Relaxed structures: C4H4O2

Biaxial strain was applied to C4H4O2 in the (001) plane. Positive strain is tensile. The atoms and the rest of the lattice relaxed, so that the only stress is the imposed one.

C4H4O2 (P21), +1% biaxial strain in the (001) plane, relaxed in HSE06+D3 (VASP):
{"group": "P2_1", "cell": {"a": 3.896, "b": 7.135, "c": 7.564, "beta": 101.35}, "sites": [["C", "2a", 0.0756, 0.3007, 0.9132], ["C", "2a", 0.1802, 0.4542, 0.8122], ["C", "2a", 0.2673, 0.5816, 0.7267], ["C", "2a", 0.3723, 0.7256, 0.6172], ["H", "2a", 0.0185, 0.8501, 0.9684], ["H", "2a", 0.1324, 0.7216, 0.1729], ["H", "2a", 0.2956, 0.2059, 0.9581], ["H", "2a", 0.419, 0.995, 0.6002], ["O", "2a", 0.3416, 0.8955, 0.6782], ["O", "2a", 0.4827, 0.692, 0.4791]]}

C4H4O2 (P21), +1% biaxial strain in the (001) plane, relaxed in rVV10 (our DFT code):
{"group": "P2_1", "cell": {"a": 3.759, "b": 7.189, "c": 7.518, "beta": 101.55}, "sites": [["C", "2a", 0.0642, 0.2991, 0.9153], ["C", "2a", 0.1718, 0.4527, 0.8134], ["C", "2a", 0.2617, 0.5817, 0.7277], ["C", "2a", 0.3677, 0.7265, 0.6184], ["H", "2a", 0.0403, 0.8483, 0.9667], ["H", "2a", 0.1476, 0.7174, 0.173], ["H", "2a", 0.2958, 0.2064, 0.9644], ["H", "2a", 0.4134, 0.9962, 0.6019], ["O", "2a", 0.332, 0.8972, 0.6823], ["O", "2a", 0.4842, 0.6966, 0.4776]]}

C4H4O2 (P21), +1% biaxial strain in the (001) plane, relaxed in r2SCAN+D3(BJ) (our DFT code):
{"group": "P2_1", "cell": {"a": 3.745, "b": 7.091, "c": 7.591, "beta": 101.82}, "sites": [["C", "2a", 0.0607, 0.3006, 0.9164], ["C", "2a", 0.1672, 0.4527, 0.8129], ["C", "2a", 0.2576, 0.5804, 0.7264], ["C", "2a", 0.3645, 0.7254, 0.6176], ["H", "2a", 0.0472, 0.853, 0.9699], ["H", "2a", 0.1471, 0.715, 0.1695], ["H", "2a", 0.2938, 0.2098, 0.9689], ["H", "2a", 0.4167, 0.9946, 0.6004], ["O", "2a", 0.3347, 0.8968, 0.6798], ["O", "2a", 0.4761, 0.6937, 0.479]]}

C4H4O2 (P21), +2% biaxial strain in the (001) plane, relaxed in HSE06+D3 (VASP):
{"group": "P2_1", "cell": {"a": 3.934, "b": 7.206, "c": 7.487, "beta": 101.4}, "sites": [["C", "2a", 0.0742, 0.3036, 0.9151], ["C", "2a", 0.1802, 0.4551, 0.8133], ["C", "2a", 0.2679, 0.581, 0.7271], ["C", "2a", 0.3732, 0.7231, 0.6164], ["H", "2a", 0.0166, 0.8531, 0.9649], ["H", "2a", 0.1346, 0.727, 0.1718], ["H", "2a", 0.2899, 0.2082, 0.9596], ["H", "2a", 0.4177, 0.9906, 0.5989], ["O", "2a", 0.3403, 0.8917, 0.6768], ["O", "2a", 0.4856, 0.6888, 0.478]]}

C4H4O2 (P21), +2% biaxial strain in the (001) plane, relaxed in rVV10 (our DFT code):
{"group": "P2_1", "cell": {"a": 3.796, "b": 7.26, "c": 7.444, "beta": 101.51}, "sites": [["C", "2a", 0.065, 0.3011, 0.9155], ["C", "2a", 0.1735, 0.4538, 0.814], ["C", "2a", 0.2637, 0.582, 0.7285], ["C", "2a", 0.37, 0.725, 0.6181], ["H", "2a", 0.0349, 0.8489, 0.9638], ["H", "2a", 0.1485, 0.7227, 0.1739], ["H", "2a", 0.2921, 0.2072, 0.9625], ["H", "2a", 0.4129, 0.9927, 0.6008], ["O", "2a", 0.3323, 0.8943, 0.6815], ["O", "2a", 0.4885, 0.6944, 0.4768]]}

C4H4O2 (P21), +2% biaxial strain in the (001) plane, relaxed in r2SCAN+D3(BJ) (our DFT code):
{"group": "P2_1", "cell": {"a": 3.782, "b": 7.161, "c": 7.524, "beta": 101.76}, "sites": [["C", "2a", 0.062, 0.3025, 0.9166], ["C", "2a", 0.1691, 0.4538, 0.8135], ["C", "2a", 0.2595, 0.5807, 0.727], ["C", "2a", 0.3667, 0.724, 0.6171], ["H", "2a", 0.042, 0.8537, 0.9675], ["H", "2a", 0.1466, 0.7198, 0.1703], ["H", "2a", 0.2912, 0.2109, 0.9675], ["H", "2a", 0.4163, 0.9911, 0.5993], ["O", "2a", 0.335, 0.894, 0.6789], ["O", "2a", 0.48, 0.6916, 0.4783]]}

C4H4O2 (P21), +3% biaxial strain in the (001) plane, relaxed in HSE06+D3 (VASP):
{"group": "P2_1", "cell": {"a": 3.973, "b": 7.277, "c": 7.419, "beta": 101.16}, "sites": [["C", "2a", 0.0701, 0.306, 0.9153], ["C", "2a", 0.1786, 0.4561, 0.8137], ["C", "2a", 0.2679, 0.5809, 0.7275], ["C", "2a", 0.3745, 0.7212, 0.6159], ["H", "2a", 0.0225, 0.8551, 0.9642], ["H", "2a", 0.1357, 0.7306, 0.1731], ["H", "2a", 0.2823, 0.2109, 0.9607], ["H", "2a", 0.4171, 0.9867, 0.5979], ["O", "2a", 0.3399, 0.8883, 0.6759], ["O", "2a", 0.4891, 0.6863, 0.4772]]}

C4H4O2 (P21), +3% biaxial strain in the (001) plane, relaxed in rVV10 (our DFT code):
{"group": "P2_1", "cell": {"a": 3.833, "b": 7.332, "c": 7.373, "beta": 101.51}, "sites": [["C", "2a", 0.0657, 0.303, 0.9156], ["C", "2a", 0.1751, 0.4549, 0.8146], ["C", "2a", 0.2654, 0.5823, 0.7292], ["C", "2a", 0.372, 0.7236, 0.6177], ["H", "2a", 0.0298, 0.8493, 0.9613], ["H", "2a", 0.1491, 0.7278, 0.175], ["H", "2a", 0.2886, 0.2081, 0.9604], ["H", "2a", 0.4122, 0.9893, 0.5997], ["O", "2a", 0.3323, 0.8916, 0.6805], ["O", "2a", 0.492, 0.6923, 0.4761]]}

C4H4O2 (P21), +3% biaxial strain in the (001) plane, relaxed in r2SCAN+D3(BJ) (our DFT code):
{"group": "P2_1", "cell": {"a": 3.819, "b": 7.231, "c": 7.458, "beta": 101.69}, "sites": [["C", "2a", 0.0633, 0.3045, 0.9169], ["C", "2a", 0.171, 0.4549, 0.8141], ["C", "2a", 0.2614, 0.581, 0.7277], ["C", "2a", 0.3689, 0.7225, 0.6167], ["H", "2a", 0.0366, 0.8543, 0.9648], ["H", "2a", 0.1465, 0.7248, 0.171], ["H", "2a", 0.2884, 0.2119, 0.9659], ["H", "2a", 0.4158, 0.9877, 0.5982], ["O", "2a", 0.3352, 0.8911, 0.678], ["O", "2a", 0.4837, 0.6895, 0.4776]]}

C4H4O2 (P21), +3% biaxial strain in the (001) plane, other dimensions held, relaxed in HSE06+D3 (VASP):
{"group": "P2_1", "cell": {"a": 3.973, "b": 7.277, "c": 7.644, "beta": 101.64}, "sites": [["C", "2a", 0.0733, 0.3088, 0.9132], ["C", "2a", 0.1801, 0.4572, 0.8121], ["C", "2a", 0.2687, 0.58, 0.726], ["C", "2a", 0.3742, 0.7185, 0.6155], ["H", "2a", 0.0215, 0.8598, 0.9715], ["H", "2a", 0.1303, 0.7306, 0.1723], ["H", "2a", 0.2882, 0.2159, 0.961], ["H", "2a", 0.4248, 0.9829, 0.5968], ["O", "2a", 0.3483, 0.8864, 0.6741], ["O", "2a", 0.4802, 0.6819, 0.4793]]}

C4H4O2 (P21), +3% biaxial strain in the (001) plane, other dimensions held, relaxed in rVV10 (our DFT code):
{"group": "P2_1", "cell": {"a": 3.834, "b": 7.332, "c": 7.601, "beta": 101.97}, "sites": [["C", "2a", 0.067, 0.3056, 0.9124], ["C", "2a", 0.1762, 0.4561, 0.8129], ["C", "2a", 0.2668, 0.5817, 0.728], ["C", "2a", 0.3722, 0.7212, 0.6176], ["H", "2a", 0.0336, 0.8533, 0.9704], ["H", "2a", 0.1438, 0.7274, 0.1762], ["H", "2a", 0.2923, 0.2129, 0.9606], ["H", "2a", 0.4208, 0.9857, 0.5988], ["O", "2a", 0.3419, 0.8899, 0.679], ["O", "2a", 0.4828, 0.6882, 0.4784]]}

C4H4O2 (P21), +3% biaxial strain in the (001) plane, other dimensions held, relaxed in r2SCAN+D3(BJ) (our DFT code):
{"group": "P2_1", "cell": {"a": 3.82, "b": 7.231, "c": 7.67, "beta": 102.21}, "sites": [["C", "2a", 0.0649, 0.3069, 0.9139], ["C", "2a", 0.172, 0.4561, 0.8124], ["C", "2a", 0.2625, 0.5804, 0.7266], ["C", "2a", 0.3686, 0.7202, 0.6166], ["H", "2a", 0.0383, 0.8581, 0.9729], ["H", "2a", 0.1423, 0.7249, 0.172], ["H", "2a", 0.292, 0.2161, 0.9653], ["H", "2a", 0.423, 0.9843, 0.5973], ["O", "2a", 0.3434, 0.8895, 0.6764], ["O", "2a", 0.4747, 0.6855, 0.4797]]}
